Relaxed structures: Ta4NbW

Biaxial strain was applied to Ta4NbW in the (010) plane. Positive strain is tensile. Indices refer to the conventional cell of the ordered crystal (C2/m). The atoms and the rest of the lattice relaxed, so that the only stress is the imposed one.

Ta4NbW (C2/m), relaxed in r2SCAN+D3(BJ) (our DFT code):
{"group": "C2/m", "cell": {"a": 10.346, "b": 3.248, "c": 6.545, "beta": 108.51}, "sites": [["Nb", "2a", 0, 0, 0], ["Ta", "4i", 0.1615, 0.5, 0.3356], ["Ta", "4i", 0.1631, 0.5, 0.827], ["W", "2c", 0, 0, 0.5]]}

Ta4NbW (C2/m), relaxed in MS0 (VASP):
{"group": "C2/m", "cell": {"a": 10.309, "b": 3.237, "c": 6.518, "beta": 108.59}, "sites": [["Nb", "2a", 0, 0, 0], ["Ta", "4i", 0.1623, 0.5, 0.3358], ["Ta", "4i", 0.1632, 0.5, 0.827], ["W", "2c", 0, 0, 0.5]]}

Ta4NbW (C2/m), relaxed in HSE06 (our DFT code):
{"group": "C2/m", "cell": {"a": 10.402, "b": 3.263, "c": 6.585, "beta": 108.55}, "sites": [["Nb", "2a", 0, 0, 0], ["Ta", "4i", 0.1593, 0.5, 0.3353], ["Ta", "4i", 0.1618, 0.5, 0.8256], ["W", "2c", 0, 0, 0.5]]}

Ta4NbW (C2/m), relaxed in rev-vdW-DF2 (CP2K):
{"group": "C2/m", "cell": {"a": 10.385, "b": 3.263, "c": 6.569, "beta": 108.49}, "sites": [["Nb", "2a", 0, 0, 0], ["Ta", "4i", 0.1622, 0.5, 0.3358], ["Ta", "4i", 0.1631, 0.5, 0.8271], ["W", "2c", 0, 0, 0.5]]}

Ta4NbW (C2/m), -1.6% biaxial strain in the (010) plane, relaxed in r2SCAN (our DFT code):
{"group": "C2/m", "cell": {"a": 10.223, "b": 3.319, "c": 6.472, "beta": 108.51}, "sites": [["Nb", "2a", 0, 0, 0], ["Ta", "4i", 0.1619, 0.5, 0.3354], ["Ta", "4i", 0.163, 0.5, 0.8274], ["W", "2c", 0, 0, 0.5]]}

Ta4NbW (C2/m), -1.6% biaxial strain in the (010) plane, relaxed in PBEsol (our DFT code):
{"group": "C2/m", "cell": {"a": 10.154, "b": 3.299, "c": 6.421, "beta": 108.54}, "sites": [["Nb", "2a", 0, 0, 0], ["Ta", "4i", 0.1626, 0.5, 0.3349], ["Ta", "4i", 0.1633, 0.5, 0.8282], ["W", "2c", 0, 0, 0.5]]}

Ta4NbW (C2/m), -1.6% biaxial strain in the (010) plane, relaxed in r2SCAN+D3(BJ) (our DFT code):
{"group": "C2/m", "cell": {"a": 10.18, "b": 3.303, "c": 6.44, "beta": 108.5}, "sites": [["Nb", "2a", 0, 0, 0], ["Ta", "4i", 0.162, 0.5, 0.3351], ["Ta", "4i", 0.1631, 0.5, 0.8277], ["W", "2c", 0, 0, 0.5]]}

Ta4NbW (C2/m), -1.6% biaxial strain in the (010) plane, relaxed in HSE06 (our DFT code):
{"group": "C2/m", "cell": {"a": 10.231, "b": 3.312, "c": 6.485, "beta": 108.56}, "sites": [["Nb", "2a", 0, 0, 0], ["Ta", "4i", 0.1599, 0.5, 0.3346], ["Ta", "4i", 0.162, 0.5, 0.8267], ["W", "2c", 0, 0, 0.5]]}

Ta4NbW (C2/m), -0.8% biaxial strain in the (010) plane, relaxed in r2SCAN (our DFT code):
{"group": "C2/m", "cell": {"a": 10.306, "b": 3.291, "c": 6.525, "beta": 108.51}, "sites": [["Nb", "2a", 0, 0, 0], ["Ta", "4i", 0.1615, 0.5, 0.3355], ["Ta", "4i", 0.163, 0.5, 0.8271], ["W", "2c", 0, 0, 0.5]]}

Ta4NbW (C2/m), -0.8% biaxial strain in the (010) plane, relaxed in PBEsol (our DFT code):
{"group": "C2/m", "cell": {"a": 10.236, "b": 3.27, "c": 6.473, "beta": 108.54}, "sites": [["Nb", "2a", 0, 0, 0], ["Ta", "4i", 0.1622, 0.5, 0.335], ["Ta", "4i", 0.1632, 0.5, 0.8279], ["W", "2c", 0, 0, 0.5]]}

Ta4NbW (C2/m), -0.8% biaxial strain in the (010) plane, relaxed in r2SCAN+D3(BJ) (our DFT code):
{"group": "C2/m", "cell": {"a": 10.263, "b": 3.275, "c": 6.492, "beta": 108.5}, "sites": [["Nb", "2a", 0, 0, 0], ["Ta", "4i", 0.1617, 0.5, 0.3353], ["Ta", "4i", 0.1631, 0.5, 0.8274], ["W", "2c", 0, 0, 0.5]]}

Ta4NbW (C2/m), -0.8% biaxial strain in the (010) plane, relaxed in HSE06 (our DFT code):
{"group": "C2/m", "cell": {"a": 10.314, "b": 3.288, "c": 6.537, "beta": 108.56}, "sites": [["Nb", "2a", 0, 0, 0], ["Ta", "4i", 0.1595, 0.5, 0.3348], ["Ta", "4i", 0.1618, 0.5, 0.8262], ["W", "2c", 0, 0, 0.5]]}

Ta4NbW (C2/m), +0.8% biaxial strain in the (010) plane, relaxed in r2SCAN (our DFT code):
{"group": "C2/m", "cell": {"a": 10.473, "b": 3.239, "c": 6.63, "beta": 108.51}, "sites": [["Nb", "2a", 0, 0, 0], ["Ta", "4i", 0.1611, 0.5, 0.3363], ["Ta", "4i", 0.1629, 0.5, 0.8262], ["W", "2c", 0, 0, 0.5]]}

Ta4NbW (C2/m), +0.8% biaxial strain in the (010) plane, relaxed in PBEsol (our DFT code):
{"group": "C2/m", "cell": {"a": 10.401, "b": 3.214, "c": 6.577, "beta": 108.54}, "sites": [["Nb", "2a", 0, 0, 0], ["Ta", "4i", 0.162, 0.5, 0.3356], ["Ta", "4i", 0.1632, 0.5, 0.8272], ["W", "2c", 0, 0, 0.5]]}

Ta4NbW (C2/m), +0.8% biaxial strain in the (010) plane, relaxed in r2SCAN+D3(BJ) (our DFT code):
{"group": "C2/m", "cell": {"a": 10.428, "b": 3.222, "c": 6.597, "beta": 108.5}, "sites": [["Nb", "2a", 0, 0, 0], ["Ta", "4i", 0.1613, 0.5, 0.336], ["Ta", "4i", 0.1631, 0.5, 0.8266], ["W", "2c", 0, 0, 0.5]]}

Ta4NbW (C2/m), +0.8% biaxial strain in the (010) plane, relaxed in HSE06 (our DFT code):
{"group": "C2/m", "cell": {"a": 10.48, "b": 3.238, "c": 6.643, "beta": 108.56}, "sites": [["Nb", "2a", 0, 0, 0], ["Ta", "4i", 0.1592, 0.5, 0.3359], ["Ta", "4i", 0.1618, 0.5, 0.825], ["W", "2c", 0, 0, 0.5]]}

Ta4NbW (C2/m), +1.6% biaxial strain in the (010) plane, relaxed in r2SCAN (our DFT code):
{"group": "C2/m", "cell": {"a": 10.556, "b": 3.211, "c": 6.683, "beta": 108.51}, "sites": [["Nb", "2a", 0, 0, 0], ["Ta", "4i", 0.161, 0.5, 0.3368], ["Ta", "4i", 0.1629, 0.5, 0.8255], ["W", "2c", 0, 0, 0.5]]}

Ta4NbW (C2/m), +1.6% biaxial strain in the (010) plane, relaxed in PBEsol (our DFT code):
{"group": "C2/m", "cell": {"a": 10.484, "b": 3.186, "c": 6.629, "beta": 108.54}, "sites": [["Nb", "2a", 0, 0, 0], ["Ta", "4i", 0.162, 0.5, 0.3361], ["Ta", "4i", 0.1632, 0.5, 0.8267], ["W", "2c", 0, 0, 0.5]]}

Ta4NbW (C2/m), +1.6% biaxial strain in the (010) plane, relaxed in r2SCAN+D3(BJ) (our DFT code):
{"group": "C2/m", "cell": {"a": 10.511, "b": 3.196, "c": 6.649, "beta": 108.5}, "sites": [["Nb", "2a", 0, 0, 0], ["Ta", "4i", 0.1612, 0.5, 0.3366], ["Ta", "4i", 0.1631, 0.5, 0.826], ["W", "2c", 0, 0, 0.5]]}

Ta4NbW (C2/m), +1.6% biaxial strain in the (010) plane, relaxed in MS0 (VASP):
{"group": "C2/m", "cell": {"a": 10.474, "b": 3.18, "c": 6.622, "beta": 108.58}, "sites": [["Nb", "2a", 0, 0, 0], ["Ta", "4i", 0.1623, 0.5, 0.3368], ["Ta", "4i", 0.1632, 0.5, 0.8262], ["W", "2c", 0, 0, 0.5]]}

Ta4NbW (C2/m), +1.6% biaxial strain in the (010) plane, relaxed in HSE06 (our DFT code):
{"group": "C2/m", "cell": {"a": 10.563, "b": 3.212, "c": 6.696, "beta": 108.56}, "sites": [["Nb", "2a", 0, 0, 0], ["Ta", "4i", 0.1592, 0.5, 0.3369], ["Ta", "4i", 0.1618, 0.5, 0.824], ["W", "2c", 0, 0, 0.5]]}

Ta4NbW (C2/m), +1.6% biaxial strain in the (010) plane, relaxed in rev-vdW-DF2 (CP2K):
{"group": "C2/m", "cell": {"a": 10.55, "b": 3.208, "c": 6.676, "beta": 108.49}, "sites": [["Nb", "2a", 0, 0, 0], ["Ta", "4i", 0.162, 0.5, 0.3366], ["Ta", "4i", 0.1631, 0.5, 0.8262], ["W", "2c", 0, 0, 0.5]]}

Ta4NbW (C2/m), +1.6% biaxial strain in the (010) plane, other dimensions held, relaxed in r2SCAN (our DFT code):
{"group": "C2/m", "cell": {"a": 10.556, "b": 3.264, "c": 6.683, "beta": 108.51}, "sites": [["Nb", "2a", 0, 0, 0], ["Ta", "4i", 0.1608, 0.5, 0.3367], ["Ta", "4i", 0.1627, 0.5, 0.8254], ["W", "2c", 0, 0, 0.5]]}

Ta4NbW (C2/m), +1.6% biaxial strain in the (010) plane, other dimensions held, relaxed in PBEsol (our DFT code):
{"group": "C2/m", "cell": {"a": 10.484, "b": 3.242, "c": 6.629, "beta": 108.54}, "sites": [["Nb", "2a", 0, 0, 0], ["Ta", "4i", 0.1616, 0.5, 0.336], ["Ta", "4i", 0.1629, 0.5, 0.8265], ["W", "2c", 0, 0, 0.5]]}

Ta4NbW (C2/m), +1.6% biaxial strain in the (010) plane, other dimensions held, relaxed in r2SCAN+D3(BJ) (our DFT code):
{"group": "C2/m", "cell": {"a": 10.511, "b": 3.248, "c": 6.649, "beta": 108.5}, "sites": [["Nb", "2a", 0, 0, 0], ["Ta", "4i", 0.161, 0.5, 0.3365], ["Ta", "4i", 0.1629, 0.5, 0.8259], ["W", "2c", 0, 0, 0.5]]}

Ta4NbW (C2/m), +1.6% biaxial strain in the (010) plane, other dimensions held, relaxed in HSE06 (our DFT code):
{"group": "C2/m", "cell": {"a": 10.563, "b": 3.261, "c": 6.696, "beta": 108.56}, "sites": [["Nb", "2a", 0, 0, 0], ["Ta", "4i", 0.1589, 0.5, 0.3364], ["Ta", "4i", 0.1616, 0.5, 0.8242], ["W", "2c", 0, 0, 0.5]]}
